Computed properties of C6H8As2O4S (P21/m)

This crystal was modelled from C6H8N2O4S (P21) by replacing N by As.

We optimised the atoms and lattice with plane-wave HSE06+D3 in VASP, keeping the symmetry. For comparison we relaxed it with r2SCAN+D3(BJ) (our DFT code).

Computing times, on virtual CPUs of a shared AMD EPYC server
Method | k-points | One run
HSE06+D3 (VASP) | 3×3×2 | not given
r2SCAN+D3(BJ) (our DFT code) | 3×3×2 | 81 s on 2 CPUs
r2SCAN+D4 (our DFT code) | 3×3×2 | 47 s on 1 CPU
TASK (VASP) | 3×3×2 | not given
HSE12 (VASP) | 2×2×1 | not given
One run is the wall time to compute the 42-atom cell from scratch, at fixed geometry with those k-points, plus any analysis of its bands, orbitals and charges, which differs between methods. Semilocal runs correct the energies, forces and stresses of HSE06+D3 (VASP) for a coarse k-mesh, and a single run's time leaves them out.

An atom moved by 2.6 Å as the cell relaxed, so its bonds may not be those that it was built with. A machine-learned potential finds that this structure, once disturbed, distorts and gains at least 55 meV per atom. The formation energy's elemental references include diamond-cubic C and the S8 molecule. HSE06+D3 (VASP): In tests on layered crystals, this functional mostly had a layer's own lattice within 1%, but put the layers 2 to 3% too far apart. The HSE06+D3 k-mesh is coarse, which can put its gap about 0.05 eV off.

Monoclinic, P21/m (No. 11), with a = 7.428 Å, b = 6.653 Å, c = 11.956 Å, β = 98.2°
H 2e (0.735, 1/4, 0.3728), 2e (0.016, 1/4, 0.5253), 2e (0.296, 1/4, 0.7786), 4f (0.018, 0.118, 0.1345), 2e (0.393, 3/4, 0.1024), 2e (0.236, 1/4, 0.4041), 2e (0.421, 1/4, 0.1207)
C 2e (0.234, 1/4, 0.2458), 2e (0.421, 1/4, 0.7411), 2e (0.193, 1/4, 0.0288), 2e (0.107, 1/4, 0.1365), 2e (0.328, 3/4, 0.3957), 2e (0.415, 3/4, 0.1939)
As 2e (0.182, 3/4, 0.5084), 2e (0.422, 1/4, 0.5839)
O 2e (0.400, 1/4, 0.2533), 2e (0.148, 1/4, 0.3346), 2e (0.372, 1/4, 0.0385), 2e (0.098, 1/4, 0.9373)
S 2e (0.225, 3/4, 0.2594)

Property | HSE06+D3 | r2SCAN+D3(BJ)
Band gap (eV) | 1.76 | 1.29
Formation energy (eV/atom) | n/a | −0.261
Volume per atom (Å³) | 13.93 | 13.58
Harmonic-mean hole mass (m_e) | n/a | 0.68

In HSE06+D3 the gap is indirect; the conduction edge is mainly C p and As p. In VASP, rVV10 gives a band gap of 0.78 eV (while in our DFT code it gives 0.90 eV). TASK in the program VASP disagrees on the harmonic-mean hole mass, giving 0.87 m_e. The machine-learned potential SevenNet-0+D3(BJ) has no result, as it relaxes the crystal to another structure.

At 0 K, rVV10 in our DFT code finds it unstable, with imaginary vibration at the zone centre (down to 947i cm⁻¹).